Relaxed structures: Sr4CaO5

In Sr4CaO5, a fraction x of the Sr atoms was replaced by Ba. Every composition used one cell of 10 atoms with 4 of these sites, and the atoms and the lattice relaxed.

Sr4CaO5 (I4/m), relaxed in vdW-DF3-opt2 (Quantum ESPRESSO):
{"group": "I4/m", "cell": {"a": 8.03, "c": 5.091}, "sites": [["Ca", "2a", 0, 0, 0], ["O", "2b", 0, 0, 0.5], ["O", "8h", 0.0953, 0.7101, 0], ["Sr", "8h", 0.1003, 0.7021, 0.5]]}

Sr4CaO5 (I4/m), relaxed in LDA (GPAW):
{"group": "I4/m", "cell": {"a": 7.915, "c": 5.019}, "sites": [["Ca", "2a", 0, 0, 0], ["O", "2b", 0, 0, 0.5], ["O", "8h", 0.0953, 0.7104, 0], ["Sr", "8h", 0.1001, 0.702, 0.5]]}

Sr4CaO5 (I4/m), relaxed in HSEsol+SOC (our DFT code):
{"group": "I4/m", "cell": {"a": 7.959, "c": 5.046}, "sites": [["Ca", "2a", 0, 0, 0], ["O", "2b", 0, 0, 0.5], ["O", "8h", 0.0954, 0.71, 0], ["Sr", "8h", 0.1004, 0.7021, 0.5]]}

BaSr3CaO5 (Cm), relaxed in PBEsol (our DFT code):
{"group": "Cm", "cell": {"a": 11.439, "b": 5.153, "c": 8.109, "beta": 134.81}, "sites": [["Ba", "2a", 0.1002, 0.5, 0.4005], ["Ca", "2a", 0.001, 0, 0.9994], ["O", "2a", 0.095, 0, 0.3815], ["O", "2a", 0.2166, 0.5, 0.8223], ["O", "2a", 0.2787, 0, 0.1879], ["O", "2a", 0.4139, 0.5, 0.6175], ["O", "2a", 0.495, 0, 0.9846], ["Sr", "2a", 0.2039, 0, 0.8085], ["Sr", "2a", 0.295, 0.5, 0.1953], ["Sr", "2a", 0.4007, 0, 0.6023]]}

BaSr3CaO5 (Cm), relaxed in vdW-DF3-opt2 (Quantum ESPRESSO):
{"group": "Cm", "cell": {"a": 11.51, "b": 5.189, "c": 8.16, "beta": 134.81}, "sites": [["Ba", "2a", 0.0997, 0.5, 0.4001], ["Ca", "2a", 0.0008, 0, 0.9989], ["O", "2a", 0.095, 0, 0.3821], ["O", "2a", 0.2173, 0.5, 0.8238], ["O", "2a", 0.278, 0, 0.1879], ["O", "2a", 0.4148, 0.5, 0.6178], ["O", "2a", 0.4946, 0, 0.9832], ["Sr", "2a", 0.204, 0, 0.8084], ["Sr", "2a", 0.2949, 0.5, 0.1955], ["Sr", "2a", 0.4008, 0, 0.6023]]}

BaSr3CaO5 (Cm), relaxed in HSE06 (our DFT code):
{"group": "Cm", "cell": {"a": 11.513, "b": 5.187, "c": 8.162, "beta": 134.82}, "sites": [["Ba", "2a", 0.1003, 0.5, 0.3998], ["Ca", "2a", 0.001, 0, 0.9989], ["O", "2a", 0.0951, 0, 0.3836], ["O", "2a", 0.2165, 0.5, 0.8219], ["O", "2a", 0.2791, 0, 0.1888], ["O", "2a", 0.414, 0.5, 0.6178], ["O", "2a", 0.4949, 0, 0.9844], ["Sr", "2a", 0.2035, 0, 0.8079], ["Sr", "2a", 0.295, 0.5, 0.1945], ["Sr", "2a", 0.4006, 0, 0.6024]]}

BaSr3CaO5 (Cm), relaxed in HSEsol+SOC (our DFT code):
{"group": "Cm", "cell": {"a": 11.4, "b": 5.136, "c": 8.081, "beta": 134.81}, "sites": [["Ba", "2a", 0.0999, 0.5, 0.3997], ["Ca", "2a", 0.0007, 0, 0.9985], ["O", "2a", 0.0952, 0, 0.3833], ["O", "2a", 0.2168, 0.5, 0.8224], ["O", "2a", 0.2788, 0, 0.1885], ["O", "2a", 0.4141, 0.5, 0.6179], ["O", "2a", 0.4949, 0, 0.9843], ["Sr", "2a", 0.2038, 0, 0.808], ["Sr", "2a", 0.2951, 0.5, 0.1953], ["Sr", "2a", 0.4008, 0, 0.6022]]}

Ba2Sr2CaO5 (Cm), relaxed in PBEsol (our DFT code):
{"group": "Cm", "cell": {"a": 11.611, "b": 5.23, "c": 8.23, "beta": 134.82}, "sites": [["Ba", "2a", 0.103, 0.5, 0.401], ["Ba", "2a", 0.2982, 0.5, 0.1998], ["Ca", "2a", 0.4998, 0.5, 0.9955], ["O", "2a", 0.1058, 0, 0.3852], ["O", "2a", 0.21, 0.5, 0.8069], ["O", "2a", 0.2759, 0, 0.184], ["O", "2a", 0.4187, 0.5, 0.6355], ["O", "2a", 0.4845, 0, 0.9778], ["Sr", "2a", 0.2033, 0, 0.8076], ["Sr", "2a", 0.401, 0, 0.6069]]}

Ba2Sr2CaO5 (Cm), relaxed in vdW-DF3-opt2 (Quantum ESPRESSO):
{"group": "Cm", "cell": {"a": 11.693, "b": 5.274, "c": 8.291, "beta": 134.82}, "sites": [["Ba", "2a", 0.1023, 0.5, 0.4002], ["Ba", "2a", 0.2981, 0.5, 0.2003], ["Ca", "2a", 0.4993, 0.5, 0.9949], ["O", "2a", 0.1065, 0, 0.3855], ["O", "2a", 0.2104, 0.5, 0.8072], ["O", "2a", 0.2759, 0, 0.1847], ["O", "2a", 0.4201, 0.5, 0.6372], ["O", "2a", 0.4832, 0, 0.976], ["Sr", "2a", 0.2032, 0, 0.8072], ["Sr", "2a", 0.4013, 0, 0.607]]}

Ba2Sr2CaO5 (Cm), relaxed in LDA (GPAW):
{"group": "Cm", "cell": {"a": 11.518, "b": 5.196, "c": 8.167, "beta": 134.77}, "sites": [["Ba", "2a", 0.0963, 0.5, 0.7974], ["Ba", "2a", 0.2012, 0, 0.599], ["Ca", "2a", 0.0035, 0, 0.0042], ["O", "2a", 0.0075, 0.5, 0.0241], ["O", "2a", 0.093, 0, 0.8176], ["O", "2a", 0.2251, 0.5, 0.6192], ["O", "2a", 0.2827, 0, 0.3633], ["O", "2a", 0.4025, 0.5, 0.1923], ["Sr", "2a", 0.294, 0.5, 0.3921], ["Sr", "2a", 0.3945, 0, 0.1908]]}

Ba2Sr2CaO5 (Cm), relaxed in r2SCAN+D3(BJ) (our DFT code):
{"group": "Cm", "cell": {"a": 11.659, "b": 5.251, "c": 8.261, "beta": 134.82}, "sites": [["Ba", "2a", 0.1024, 0.5, 0.3999], ["Ba", "2a", 0.2978, 0.5, 0.1996], ["Ca", "2a", 0.4992, 0.5, 0.9947], ["O", "2a", 0.1061, 0, 0.3863], ["O", "2a", 0.2108, 0.5, 0.8072], ["O", "2a", 0.276, 0, 0.1854], ["O", "2a", 0.4198, 0.5, 0.6369], ["O", "2a", 0.4838, 0, 0.9771], ["Sr", "2a", 0.203, 0, 0.8064], ["Sr", "2a", 0.4012, 0, 0.6064]]}

Ba2Sr2CaO5 (Cm), relaxed in HSE06 (our DFT code):
{"group": "Cm", "cell": {"a": 11.69, "b": 5.269, "c": 8.284, "beta": 134.83}, "sites": [["Ba", "2a", 0.1033, 0.5, 0.4009], ["Ba", "2a", 0.2972, 0.5, 0.1974], ["Ca", "2a", 0.4996, 0.5, 0.9946], ["O", "2a", 0.1056, 0, 0.3877], ["O", "2a", 0.2104, 0.5, 0.8067], ["O", "2a", 0.2773, 0, 0.1867], ["O", "2a", 0.4192, 0.5, 0.6358], ["O", "2a", 0.4843, 0, 0.9778], ["Sr", "2a", 0.203, 0, 0.8064], ["Sr", "2a", 0.4002, 0, 0.606]]}

Ba2Sr2CaO5 (Cm), relaxed in HSEsol+SOC (our DFT code):
{"group": "Cm", "cell": {"a": 11.573, "b": 5.216, "c": 8.201, "beta": 134.82}, "sites": [["Ba", "2a", 0.1026, 0.5, 0.4002], ["Ba", "2a", 0.2976, 0.5, 0.199], ["Ca", "2a", 0.4991, 0.5, 0.9947], ["O", "2a", 0.1059, 0, 0.3868], ["O", "2a", 0.2107, 0.5, 0.8072], ["O", "2a", 0.2769, 0, 0.1859], ["O", "2a", 0.4192, 0.5, 0.6359], ["O", "2a", 0.4842, 0, 0.9776], ["Sr", "2a", 0.203, 0, 0.8065], ["Sr", "2a", 0.4008, 0, 0.6062]]}

Ba3SrCaO5 (Cm), relaxed in PBEsol (our DFT code) (doubtful: two programs disagree under PBEsol):
{"group": "Cm", "cell": {"a": 11.726, "b": 5.291, "c": 8.368, "beta": 134.45}, "sites": [["Ba", "2a", 0.0998, 0.5, 0.4015], ["Ba", "2a", 0.2049, 0, 0.8132], ["Ba", "2a", 0.3982, 0, 0.6034], ["Ca", "2a", 0.0057, 0, 0.0185], ["O", "2a", 0.0106, 0.5, 0.0077], ["O", "2a", 0.0816, 0, 0.3594], ["O", "2a", 0.233, 0.5, 0.8308], ["O", "2a", 0.2742, 0, 0.1829], ["O", "2a", 0.3974, 0.5, 0.5872], ["Sr", "2a", 0.2946, 0.5, 0.1954]]}

Ba3SrCaO5 (Cm), relaxed in vdW-DF3-opt2 (Quantum ESPRESSO):
{"group": "Cm", "cell": {"a": 11.818, "b": 5.354, "c": 8.387, "beta": 134.4}, "sites": [["Ba", "2a", 0.0983, 0.5, 0.3967], ["Ba", "2a", 0.2043, 0, 0.8073], ["Ba", "2a", 0.3984, 0, 0.6006], ["Ca", "2a", 0.0036, 0, 0.0087], ["O", "2a", 0.0128, 0.5, 0.0087], ["O", "2a", 0.079, 0, 0.3597], ["O", "2a", 0.2318, 0.5, 0.8332], ["O", "2a", 0.2748, 0, 0.1835], ["O", "2a", 0.4027, 0.5, 0.6104], ["Sr", "2a", 0.2943, 0.5, 0.1914]]}

Ba3SrCaO5 (Cm), relaxed in HSE06 (our DFT code):
{"group": "Cm", "cell": {"a": 11.811, "b": 5.347, "c": 8.382, "beta": 134.47}, "sites": [["Ba", "2a", 0.0998, 0.5, 0.3968], ["Ba", "2a", 0.2042, 0, 0.8092], ["Ba", "2a", 0.3978, 0, 0.6003], ["Ca", "2a", 0.0034, 0, 0.0089], ["O", "2a", 0.0118, 0.5, 0.0077], ["O", "2a", 0.08, 0, 0.3612], ["O", "2a", 0.2299, 0.5, 0.8305], ["O", "2a", 0.2758, 0, 0.1845], ["O", "2a", 0.4029, 0.5, 0.6101], ["Sr", "2a", 0.2945, 0.5, 0.1909]]}

Ba3SrCaO5 (Cm), relaxed in HSEsol+SOC (our DFT code):
{"group": "Cm", "cell": {"a": 11.689, "b": 5.291, "c": 8.289, "beta": 134.41}, "sites": [["Ba", "2a", 0.0987, 0.5, 0.3962], ["Ba", "2a", 0.2042, 0, 0.8073], ["Ba", "2a", 0.3978, 0, 0.5999], ["Ca", "2a", 0.0031, 0, 0.0067], ["O", "2a", 0.0122, 0.5, 0.0081], ["O", "2a", 0.0797, 0, 0.3611], ["O", "2a", 0.2302, 0.5, 0.8315], ["O", "2a", 0.2759, 0, 0.1843], ["O", "2a", 0.4038, 0.5, 0.6145], ["Sr", "2a", 0.2944, 0.5, 0.1904]]}

Ba4CaO5 (I4/m), unstable to distortion according to a learned potential, relaxed in vdW-DF3-opt2 (Quantum ESPRESSO):
{"group": "I4/m", "cell": {"a": 8.534, "c": 5.427}, "sites": [["Ba", "8h", 0.1022, 0.7039, 0.5], ["Ca", "2a", 0, 0, 0], ["O", "2b", 0, 0, 0.5], ["O", "8h", 0.0915, 0.7265, 0]]}

Ba4CaO5 (I4/m), unstable to distortion according to a learned potential, relaxed in HSEsol+SOC (our DFT code):
{"group": "I4/m", "cell": {"a": 8.433, "c": 5.36}, "sites": [["Ba", "8h", 0.1031, 0.7041, 0.5], ["Ca", "2a", 0, 0, 0], ["O", "2b", 0, 0, 0.5], ["O", "8h", 0.0916, 0.7259, 0]]}
